Computed properties of Tl2NiCl5 (I4mm)

This crystal was derived from Rb2NiCl5 (I4mm) by replacing Rb by Tl.

How was it computed?
r2SCAN: meta-GGA DFT (our DFT code), gave the structure
HSE06: hybrid DFT (our DFT code), relaxed for itself

Computing times, on virtual CPUs of a shared AMD EPYC server
Method | k-points | One run
r2SCAN (our DFT code) | 5×5×5 | 1.9 min on 1 CPU
r2SCAN (VASP) | 5×5×5 | not given
r2SCAN+SOC (VASP) | 5×5×5 | not given
mBJ (VASP) | 5×5×5 | not given
mTASK (VASP) | 5×5×5 | not given
HSE06 (our DFT code) | 3×3×3 | 95 s on 2 CPUs
HISS (our DFT code) | 3×3×3 | 98 s on 2 CPUs
PBEsol+DMFT (w2dynamics) | 6×6×6 | not given
One run is the wall time to compute the 8-atom cell from scratch, at fixed geometry with those k-points, plus any analysis of its bands, orbitals and charges, which differs between methods. Semilocal runs correct the energies, forces and stresses of HSE06 (our DFT code) and HISS (our DFT code) for a coarse k-mesh, and a single run's time leaves them out. DMFT's k-points and times are for primitive cells, which can have fewer atoms, and one run covers its bands and all the iterations of its loop.

Spin-orbit coupling is left out of the properties listed below, though the crystal holds Tl. The HSE06 k-mesh is coarse, which can put its gap about 0.05 eV off. Bulk Tl2NiCl5 was computed with parallel spins. At its relaxed geometry under PBEsol, the lower of two antiparallel starts ends within 15 meV per magnetic atom, so the true order is left open. That test may not hold for r2SCAN, which finds much larger moments.

Where are the atoms?
The crystal is tetragonal (I4mm). Its primitive cell in JSON:
{"lattice_angstrom": [[-3.4966, 3.4966, 4.6081], [3.4966, -3.4966, 4.6081], [3.4966, 3.4966, -4.6081]], "species": ["Cl", "Cl", "Cl", "Cl", "Cl", "Ni", "Tl", "Tl"], "fractional": [[0.021, 0.021, 0.0], [0.9652, 0.5215, 0.0], [0.9652, 0.9652, 0.4438], [0.5215, 0.9652, 0.0], [0.5215, 0.5215, 0.5562], [0.7734, 0.7734, 0.0], [0.5059, 0.0059, 0.5], [0.0059, 0.5059, 0.5]]}

What does the calculation predict?
Property | Method and value
Band gap (eV) | r2SCAN gives 0.78, HSE06 gives 1.73
Formation energy (eV/atom) | r2SCAN gives −0.993, HSE06 gives −0.936
Spin moment per atom (μB) | r2SCAN gives 0.12, HSE06 gives 0.12
Volume per atom (Å³) | r2SCAN gives 28.17, HSE06 gives 29.80

In r2SCAN the valence edge is mainly Cl p and Ni d; the conduction edge is mainly Cl p and Ni d. LDA in the program GPAW disagrees on the volume per atom, giving 24.47 Å³. Dynamical mean-field theory (PBEsol+DMFT in w2dynamics; U = 8.9 eV and J = 0.93 eV on Ni d; a static U of 4 eV on Cl p) describes the paramagnet at 600 K. Such results depend on U and J, and a gap is typically 0.6 eV off. The paramagnet is an insulator, whose states are 34% Ni d just below the gap and 32% just above. It has a gap of about 0.4 eV and unscreened d moments of up to 1.0 μB.

What is known of its stability?
At 0 K, PBEsol in our DFT code finds no imaginary vibration at the zone centre, though HSE06 finds a vibration that is very soft or unstable.